Triclinic InC4S2F2 from first principles

InC4S2F2 was derived from TlC4O2F2 (P-1) by replacing Tl by In, then replacing O by S.

The geometry is from rev-vdW-DF2 (VASP, 520 eV cutoff) under symmetry constraints.

Computing times, on virtual CPUs of a shared Intel Xeon server
Method | k-points | One run
rev-vdW-DF2 (VASP) | 10×5×4 | 4.8 min on 16 CPUs
r2SCAN+rVV10 (VASP) | 10×5×4 | 12 min on 16 CPUs
rMS-RPBEl (VASP) | 10×5×4 | 13 min on 16 CPUs
One run is the wall time to compute the 18-atom cell from scratch, at fixed geometry with those k-points, plus any analysis of its bands, orbitals and charges, which differs between methods.

An atom moved by 1.7 Å as the cell relaxed, so its bonds may not be those that it was built with. The cell's proportions changed by 89% as it relaxed. The formation energy's elemental references include diamond-cubic C and the S8 molecule. The density of states is a broadened average over interpolated bands, and can be 20% or more from the value at the Fermi level itself.

The crystal is triclinic (P-1). Its primitive cell in extended XYZ format, in Å:
18
Lattice="-1.2114 -0.5629 4.5438 7.4302 0.4224 -2.5345 -2.6166 8.981 -1.1278" pbc="T T T"
C 4.62 5.585 -1.234
C -1.018 3.255 2.115
C 4.191 4.498 -0.523
C -0.588 4.343 1.405
C -0.985 6.548 0.248
C 4.587 2.292 0.634
C -1.442 5.404 0.939
C 5.045 3.436 -0.057
S 0.688 6.816 -0.167
S 2.914 2.025 1.049
S 5.635 0.933 1.052
S -2.033 7.908 -0.17
F 3.661 6.483 -1.585
F -0.058 2.358 2.467
F 2.868 4.449 -0.265
F 0.734 4.391 1.146
In -0.172 8.926 -1.711
In 3.774 -0.086 2.593

Method | Formation energy (eV/atom) | Volume per atom (Å³) | Density of states within 0.4 eV of E_F (states/eV per atom)
rev-vdW-DF2 | −0.337 | 15.16 | 0.12

It has no band gap in rev-vdW-DF2, and the states at the Fermi level are mainly S p and C p.